Monoclinic BaC2N2Se2 from first principles

This crystal was built from CaC2N2S2 (C2/c) by replacing S by Se, then replacing Ca by Ba.

How was it computed?
We optimised the atoms and lattice with plane-wave r2SCAN in our DFT code, keeping the symmetry. We then ran G0W0@r2SCAN (VASP) on the result.

Computing times, on virtual CPUs of a shared AMD EPYC server
Method | k-points | One run
r2SCAN (our DFT code) | 5×5×3 | 1.7 min on 1 CPU
GLLB-SC (GPAW) | 5×5×3 | not given
LMBJ (VASP) | 5×5×3 | not given
DD-RSH-CAM (VASP) | 3×3×2 | not given
HSE06 (our DFT code) | 3×3×2 | 1.7 min on 1 CPU
G0W0@r2SCAN (VASP) | 2×2×2 | not given
evGW0@r2SCAN (VASP) | 2×2×2 | not given
G0W0+BSE (VASP) | 4×4×3 | not given
One run is the wall time to compute the 14-atom cell from scratch, at fixed geometry with those k-points, plus any analysis of its bands, orbitals and charges, which differs between methods. One run of DD-RSH-CAM (VASP) leaves out the run for its permittivity. The time of a method with +BSE in its name includes its semilocal bands and screening, but not the run whose gap it borrows.

The G0W0@r2SCAN k-mesh misses a band edge, which was reached by a step of 0.08 eV along the r2SCAN bands. The formation energy's elemental references include diamond-cubic C.

Where are the atoms?
The crystal is monoclinic (C2/c). Its primitive cell in POSCAR format:
BaC2N2Se2
1.0
-3.5038 -0.0122 5.4444
3.5038 -0.0122 5.4444
0 8.6393 0.0316
C N Se Ba
4 4 4 2
Direct
0.769 0.4631 0.8956
0.231 0.5369 0.1044
0.5369 0.231 0.6044
0.4631 0.769 0.3956
0.8428 0.2754 0.9415
0.1572 0.7246 0.0585
0.7246 0.1572 0.5585
0.2754 0.8428 0.4415
0.7466 0.6596 0.3246
0.2534 0.3404 0.6754
0.3404 0.2534 0.1754
0.6596 0.7466 0.8246
0.8972 0.1028 0.25
0.1028 0.8972 0.75

What does the calculation predict?
Property | Method and value
Band gap (eV) | r2SCAN gives 3.88, G0W0@r2SCAN gives 5.90
Formation energy (eV/atom) | r2SCAN gives −0.483
Volume per atom (Å³) | r2SCAN gives 23.54

In r2SCAN the gap is indirect; the valence edge is mainly Se p; the conduction edge is mainly Ba d, C p and N p. The self-consistent evGW0@r2SCAN in the program VASP gives a band gap of 6.17 eV. PBEsol in our DFT code disagrees on the formation energy, giving −0.315 eV/atom. PBEsol+D3(BJ) in the program VASP has no result, as its relaxation didn't settle in 14 steps. Local-orbital LDA in the program SIESTA has no result, as it relaxes the crystal to another structure. Excitons were added by the Bethe-Salpeter equation (G0W0+BSE, in VASP), on r2SCAN bands moved rigidly to the gap of G0W0@r2SCAN. In tests, such excitons' binding energies lay 10 to 90% above those of published calculations. The ions are held still. In a polar crystal their screening weakens the real binding, at times severalfold if it is well under 1 eV. The equation's k-mesh and limited bands can put its refractive index 5% off, or 10% near the absorption edge. Too narrow a borrowed gap puts the excitons too low by as much, and an index too high. In G0W0+BSE, the lowest direct exciton's binding energy is 1.69 eV, the lowest bright exciton's energy is 5.23 eV and the mean refractive index at 589 nm is 1.88. The binding energy counts from the smallest direct gap, and that exciton is dark or weak.

What is known of its stability?
At 0 K, r2SCAN finds a vibration that is very soft or unstable.